Computed properties of Hf2Ta2NbC5 (R-3m)

The starting structure is that of TaC (Fm-3m), with 1/5 of the Ta replaced by Nb and 2/5 of the Ta replaced by Hf in one ordered arrangement.

Method
We optimised the atoms and lattice with plane-wave PBEsol in Quantum ESPRESSO, keeping the symmetry. For comparison we relaxed it with the machine-learned potential SevenNet-l3i5.

Computing times, on virtual CPUs of a shared server
Method | k-points | One run
PBEsol (Quantum ESPRESSO) | 11×11×11 | 6.2 min on 16 CPUs
rSCAN (VASP) | 11×11×11 | not given
SevenNet-l3i5 | n/a | under 1 s on 1 CPU
One run is the wall time to compute the 10-atom cell from scratch, at fixed geometry with those k-points, plus any analysis of its bands, orbitals and charges, which differs between methods.

The density of states is a broadened average over interpolated bands, and can be 20% or more from the value at the Fermi level itself. The formation energy's elemental references include diamond-cubic C. The k-mesh alone can make changes of about 3% in the density of states, so its trend here is hardly resolved.

Structure
The crystal is trigonal (R-3m). Its primitive cell in extended XYZ format, in Å:
10
Lattice="-1.5932 -2.7595 0 3.1864 0 0 0 1.8397 13.0068" pbc="T T T"
C 1.593 -0.92 9.213
C 1.593 0.92 6.503
C 0 0 3.794
C 1.593 -0.92 1.285
C 0 0 11.722
Nb 0 0 0
Hf 0 0 7.839
Hf 1.593 -0.92 5.168
Ta 1.593 0.92 10.474
Ta 0 -1.84 2.533

Properties
Formation energy (eV/atom): PBEsol gives −0.827, SevenNet-l3i5 gives −0.788
Volume per atom (Å³): PBEsol gives 11.44, SevenNet-l3i5 gives 11.79
Bulk modulus (GPa): SevenNet-l3i5 gives 280
Density of states at E_F (states/eV per atom): PBEsol gives 0.27

It has no band gap in PBEsol.

Stability
At 0 K, SevenNet-l3i5 finds no imaginary vibration in a supercell of 40 atoms.